Relaxed structures: TlGeI3

A uniaxial stress strained TlGeI3 along [0001]. Positive strain is tensile. The atoms and the rest of the lattice relaxed, so that the only stress is the imposed one.

TlGeI3 (R3m), -0.8% uniaxial strain along [0001], relaxed in r2SCAN (VASP):
{"group": "R3m", "cell": {"a": 8.253, "c": 11.041}, "sites": [["Ge", "3a", 0, 0, 0.5227], ["I", "9b", 0.1675, 0.3351, 0.3162], ["Tl", "3a", 0, 0, 0.0907]]}

TlGeI3 (R3m), -0.8% uniaxial strain along [0001], relaxed in PBEsol (GPAW):
{"group": "R3m", "cell": {"a": 8.117, "c": 10.352}, "sites": [["Ge", "3a", 0, 0, 0.5067], ["I", "9b", 0.0025, 0.5013, 0.9893], ["Tl", "3a", 0, 0, 0.0874]]}

TlGeI3 (R3m), +0.8% uniaxial strain along [0001], relaxed in r2SCAN (VASP):
{"group": "R3m", "cell": {"a": 8.235, "c": 11.219}, "sites": [["Ge", "3a", 0, 0, 0.5237], ["I", "9b", 0.1675, 0.335, 0.3151], ["Tl", "3a", 0, 0, 0.093]]}

TlGeI3 (R3m), +0.8% uniaxial strain along [0001], relaxed in PBEsol (GPAW):
{"group": "R3m", "cell": {"a": 8.089, "c": 10.519}, "sites": [["Ge", "3a", 0, 0, 0.5091], ["I", "9b", 0.0026, 0.5013, 0.9879], ["Tl", "3a", 0, 0, 0.0894]]}

TlGeI3 (R3m), +1.6% uniaxial strain along [0001], relaxed in r2SCAN (VASP):
{"group": "R3m", "cell": {"a": 8.227, "c": 11.308}, "sites": [["Ge", "3a", 0, 0, 0.5241], ["I", "9b", 0.1675, 0.335, 0.3145], ["Tl", "3a", 0, 0, 0.0943]]}

TlGeI3 (R3m), +1.6% uniaxial strain along [0001], relaxed in PBEsol (GPAW):
{"group": "R3m", "cell": {"a": 8.076, "c": 10.603}, "sites": [["Ge", "3a", 0, 0, 0.5102], ["I", "9b", 0.0027, 0.5014, 0.9872], ["Tl", "3a", 0, 0, 0.0903]]}

TlGeI3 (R3m), +1.6% uniaxial strain along [0001], other dimensions held, relaxed in r2SCAN (VASP):
{"group": "R3m", "cell": {"a": 8.245, "c": 11.308}, "sites": [["Ge", "3a", 0, 0, 0.524], ["I", "9b", 0.1677, 0.3354, 0.3143], ["Tl", "3a", 0, 0, 0.095]]}

TlGeI3 (R3m), +1.6% uniaxial strain along [0001], other dimensions held, relaxed in PBEsol (GPAW):
{"group": "R3m", "cell": {"a": 8.103, "c": 10.603}, "sites": [["Ge", "3a", 0, 0, 0.5105], ["I", "9b", 0.0025, 0.5013, 0.9868], ["Tl", "3a", 0, 0, 0.091]]}
